Relaxed structures: TaV

Films of TaV with (100) faces were cut to different thicknesses. Each has the bulk's composition, and bare surfaces. Indices refer to the conventional cell of the ordered crystal (P21/m). On the cubic axes of the simpler crystal in which V and Ta aren't told apart, (100) is of the type {332}. The in-plane lattice was held at the bulk's, and all atoms relaxed.

TaV (P21/m), relaxed in PBE (VASP):
{"group": "P2_1/m", "cell": {"a": 2.808, "b": 4.462, "c": 5.206, "beta": 100.62}, "sites": [["Ta", "2e", 0.3635, 0.75, 0.1376], ["V", "2e", 0.1086, 0.25, 0.3808]]}

The (100) surface of TaV (P21/m), 5.5 Å film, relaxed in PBE (VASP):
8
Lattice="4.4622 0 0 0 5.206 0 0 0 17.7674" pbc="T T F"
Ta 3.347 1.039 6.763
V 1.116 2.572 7.377
V 3.347 3.787 7.972
Ta 1.116 0.068 8.359
Ta 3.347 1.487 9.409
V 1.116 2.974 9.795
V 3.347 4.189 10.391
Ta 1.116 0.515 11.004

The (100) surface of TaV (P21/m), 8.3 Å film, relaxed in PBE (VASP):
12
Lattice="4.4622 0 0 0 5.206 0 0 0 20.5278" pbc="T T F"
Ta 3.347 1.029 6.739
V 1.116 2.585 7.417
V 3.347 3.773 7.941
Ta 1.116 0.058 8.368
Ta 3.347 1.554 9.327
V 1.116 2.962 9.951
V 3.347 4.317 10.577
Ta 1.116 0.519 11.201
Ta 3.347 2.015 12.159
V 1.116 3.506 12.587
V 3.347 4.694 13.11
Ta 1.116 1.044 13.788

The (100) surface of TaV (P21/m), 11.0 Å film, relaxed in PBE (VASP):
16
Lattice="4.4622 0 0 0 5.206 0 0 0 23.2882" pbc="T T F"
Ta 3.347 1.017 6.753
V 1.116 2.587 7.409
V 3.347 3.76 7.945
Ta 1.116 0.05 8.376
Ta 3.347 1.532 9.314
V 1.116 2.965 9.951
V 3.347 4.322 10.576
Ta 1.116 0.495 11.255
Ta 3.347 2.096 12.033
V 1.116 3.475 12.712
V 3.347 4.832 13.337
Ta 1.116 1.059 13.974
Ta 3.347 2.541 14.912
V 1.116 4.037 15.343
V 3.347 0.004 15.88
Ta 1.116 1.574 16.535
